Relaxed structures: MnFe6Co7

The amount of Ag in MnFe6Co7 was varied, by putting it in place of one Fe atom (site 1 of 3) in cells of 28 and 14 atoms. In each cell the atoms and the lattice relaxed.

Ag substituting for Fe (site 1 of 3) in MnFe6Co7 (P2/m), 8.33% Ag, spin-polarized, relaxed in PBEsol:
28
Lattice="-2.4499 3.9531 0.0018 -2.4499 -3.9531 0.0018 1.5929 0 16.1112" pbc="T T T"
Fe -1.676 -1.977 1.115
Fe -1.67 1.977 1.096
Co -0.884 0.01 2.248
Co -3.334 -0.01 2.25
Fe -2.508 1.977 3.321
Fe -2.514 -1.977 3.408
Co -4.241 -0.063 4.521
Co -1.791 0.063 4.519
Ag -0.827 -1.977 5.746
Fe -0.825 1.977 5.728
Co -2.35 -0.068 6.976
Co 0.1 0.068 6.974
Mn -1.586 1.977 8.091
Mn -1.596 -1.977 8.185
Co -3.21 -0.005 9.272
Co -0.76 0.005 9.27
Fe -2.451 -1.977 10.432
Fe -2.443 1.977 10.408
Co -1.636 0.003 11.545
Co 0.814 -0.003 11.543
Fe -0.833 -1.977 12.677
Fe -0.835 1.977 12.686
Co -2.482 0.002 13.817
Co -0.032 -0.002 13.815
Fe -1.682 -1.977 14.945
Fe -1.684 1.977 14.955
Co -0.884 -0.003 16.087
Co 1.566 0.003 16.085

Ag substituting for Fe (site 1 of 3) in MnFe6Co7 (P2/m), 16.7% Ag, spin-polarized, relaxed in PBEsol:
14
Lattice="2.4662 0 0.0354 0 3.9311 0 -0.6162 0 16.437" pbc="T T T"
Fe 0.71 1.966 1.078
Co 1.488 0 2.226
Fe 2.309 1.966 3.364
Co 0.604 0 4.469
Ag 1.704 1.966 5.881
Co 0.322 0 7.278
Mn 1.144 1.966 8.416
Co 1.973 0 9.579
Fe 0.252 1.966 10.699
Co 1.058 0 11.843
Fe 1.854 1.966 12.99
Co 0.183 0 14.104
Fe 0.974 1.966 15.251
Co 1.766 0 16.401
